Relaxed structures: Tl5Te3

One point defect at a time was put into Tl5Te3: Tl-on-Te antisite (8-fold site); Tl vacancy (6-fold site). The perfect cell has 32 atoms. Its lattice was held, and the atoms relaxed.

A neutral Tl-on-Te antisite (8-fold site) in Tl5Te3 (I4/mcm), 32-atom cell, relaxed in r2SCAN (VASP):
{"group": "Amm2", "cell": {"a": 12.878, "b": 12.785, "c": 12.785}, "sites": [["Te", "2a", 0, 0, 0.1505], ["Te", "2b", 0.5, 0, 0.3371], ["Te", "2b", 0.5, 0, 0.6521], ["Te", "4d", 0, 0.1559, 0.504], ["Te", "4e", 0.5, 0.1607, 0.989], ["Te", "8f", 0.2471, 0.2442, 0.2435], ["Tl", "2a", 0, 0, 0.8957], ["Tl", "4c", 0.1595, 0, 0.3454], ["Tl", "4c", 0.1606, 0, 0.6368], ["Tl", "4c", 0.3412, 0, 0.8474], ["Tl", "4c", 0.3499, 0, 0.141], ["Tl", "4d", 0, 0.2347, 0.7657], ["Tl", "4e", 0.5, 0.2483, 0.7379], ["Tl", "8f", 0.1671, 0.1627, 0.0245], ["Tl", "8f", 0.3476, 0.1447, 0.4897]]}

A neutral Tl-on-Te antisite (8-fold site) in Tl5Te3 (I4/mcm), 32-atom cell, relaxed in PBEsol (VASP):
{"group": "Amm2", "cell": {"a": 12.706, "b": 12.424, "c": 12.424}, "sites": [["Te", "2a", 0, 0, 0.1475], ["Te", "2b", 0.5, 0, 0.3406], ["Te", "2b", 0.5, 0, 0.6519], ["Te", "4d", 0, 0.155, 0.5014], ["Te", "4e", 0.5, 0.1596, 0.9929], ["Te", "8f", 0.2485, 0.2453, 0.244], ["Tl", "2a", 0, 0, 0.8795], ["Tl", "4c", 0.1571, 0, 0.643], ["Tl", "4c", 0.1595, 0, 0.3474], ["Tl", "4c", 0.3403, 0, 0.8497], ["Tl", "4c", 0.3478, 0, 0.143], ["Tl", "4d", 0, 0.2408, 0.7579], ["Tl", "4e", 0.5, 0.2497, 0.7427], ["Tl", "8f", 0.167, 0.1589, 0.017], ["Tl", "8f", 0.3441, 0.1443, 0.4952]]}

A neutral Tl vacancy (6-fold site) in Tl5Te3 (I4/mcm), 32-atom cell, relaxed in r2SCAN (VASP):
{"group": "P4/m", "cell": {"a": 9.04, "c": 12.878}, "sites": [["Te", "2g", 0, 0, 0.2769], ["Te", "2h", 0.5, 0.5, 0.2505], ["Te", "4j", 0.1637, 0.6508, 0], ["Te", "4k", 0.162, 0.3383, 0.5], ["Tl", "1b", 0, 0, 0.5], ["Tl", "1c", 0.5, 0.5, 0], ["Tl", "1d", 0.5, 0.5, 0.5], ["Tl", "8l", 0.1387, 0.3429, 0.1519], ["Tl", "8l", 0.1539, 0.6387, 0.3415]]}

A neutral Tl vacancy (6-fold site) in Tl5Te3 (I4/mcm), 32-atom cell, relaxed in PBEsol (VASP):
{"group": "P4/m", "cell": {"a": 8.785, "c": 12.706}, "sites": [["Te", "2g", 0, 0, 0.2585], ["Te", "2h", 0.5, 0.5, 0.2494], ["Te", "4j", 0.1669, 0.6443, 0], ["Te", "4k", 0.1549, 0.3369, 0.5], ["Tl", "1b", 0, 0, 0.5], ["Tl", "1c", 0.5, 0.5, 0], ["Tl", "1d", 0.5, 0.5, 0.5], ["Tl", "8l", 0.129, 0.3322, 0.153], ["Tl", "8l", 0.157, 0.6368, 0.3387]]}
